Crystal record: BaAg2GaGe (P4/nmm)

The starting structure is a calculated one from the Open Quantum Materials Database.

Structure relaxed by r2SCAN in our DFT code. Relaxed separately: PBEsol (our DFT code) and the machine-learned potential PET-OMAD-S.

Computing times, on virtual CPUs of a shared AMD EPYC server
Method | k-points | One run
r2SCAN (our DFT code) | 7×7×3 | 63 s on 1 CPU
r2SCAN (GPAW) | 7×7×3 | not given
PBEsol (our DFT code) | 7×7×3 | 28 s on 1 CPU
r2SCAN-L (VASP) | 7×7×3 | not given
r2SCAN+SOC (our DFT code) | 7×7×3 | 54 s on 2 CPUs
HSE06 (our DFT code) | 7×7×3 | 44 s on 8 CPUs
HSEsol (our DFT code) | 7×7×3 | 45 s on 8 CPUs
PET-OMAD-S | n/a | under 1 s on 1 CPU
One run is the wall time to compute the 10-atom cell from scratch, at fixed geometry with those k-points, plus any analysis of its bands, orbitals and charges, which differs between methods.

The density of states is a broadened average over interpolated bands, and can be 20% or more from the value at the Fermi level itself.

Property | r2SCAN | PBEsol | PET-OMAD-S
Formation energy (eV/atom) | −0.309 | −0.332 | −0.312
Volume per atom (Å³) | 23.18 | 22.31 | 22.33
Bulk modulus (GPa) | n/a | 64 | 60
Density of states at E_F (states/eV per atom) | 0.47 | 0.49 | n/a
Highest phonon at Γ (cm⁻¹) | n/a | 168 | 160

It has no band gap in r2SCAN. It has none in HSE06 or HSEsol either. With 9×9×4 k-points in place of 7×7×3, r2SCAN gives a density of states at E_F of 0.52 states/eV per atom.

At 0 K, PBEsol finds no imaginary vibration at the zone centre.

The crystal is tetragonal (P4/nmm). Its primitive cell in extended XYZ format, in Å:
10
Lattice="4.6024 0 0 0 4.6024 0 0 0 10.9421" pbc="T T T"
Ga 0 0 5.471
Ga 2.301 2.301 5.471
Ge 2.301 0 9.542
Ge 0 2.301 1.4
Ag 0 0 0
Ag 2.301 2.301 0
Ag 2.301 0 6.861
Ag 0 2.301 4.081
Ba 2.301 0 2.683
Ba 0 2.301 8.259